Orthorhombic SbVCl4I4 from first principles

This crystal was modelled from SbNbCl4I4 (Imm2; itself made from TaCl2I2 by substitution) by rearranging the Nb and Sb atoms into a pattern of space group Pmmm, then replacing Nb by V.

We optimised the atoms and lattice with plane-wave PBE+D3(BJ) in VASP, keeping the symmetry.

Computing times, on virtual CPUs of a shared server
Method | k-points | One run
PBE+D3(BJ) (VASP) | 8×4×3 | 3.9 min on 4 CPUs
One run is the wall time to compute the 10-atom cell from scratch, at fixed geometry with those k-points, plus any analysis of its bands, orbitals and charges, which differs between methods.

The density of states is a broadened average over interpolated bands, and can be 20% or more from the value at the Fermi level itself. PBE+D3(BJ) often misses the gap of magnetic compounds like this one. The formation energy's elemental references include the I2 molecule. Bulk SbVCl4I4 was computed with parallel spins. At its relaxed geometry under PBE+D3(BJ), one antiparallel start ends within 15 meV per magnetic atom, so the true order is left open.

data_SbVCl4I4
_symmetry_space_group_name_H-M 'Pmmm'
_symmetry_Int_Tables_number 47
_cell_length_a 3.96
_cell_length_b 8.109
_cell_length_c 9.412
_cell_angle_alpha 90
_cell_angle_beta 90
_cell_angle_gamma 90
loop_
_atom_site_label
_atom_site_fract_x
_atom_site_fract_y
_atom_site_fract_z
Cl1 0 0.3066 0.5
Cl2 0 0.2248 0
V1 0 0.5 0
Sb1 0 0 0.5
I1 0.5 0 0.2648
I2 0.5 0.5 0.2022

Method | Formation energy (eV/atom) | Spin moment per atom (μB) | Volume per atom (Å³) | Density of states at E_F (states/eV per atom)
PBE+D3(BJ) | −0.791 | 0.09 | 30.22 | 0.39

It has no band gap in PBE+D3(BJ), and the states at the Fermi level are mainly V d and I p.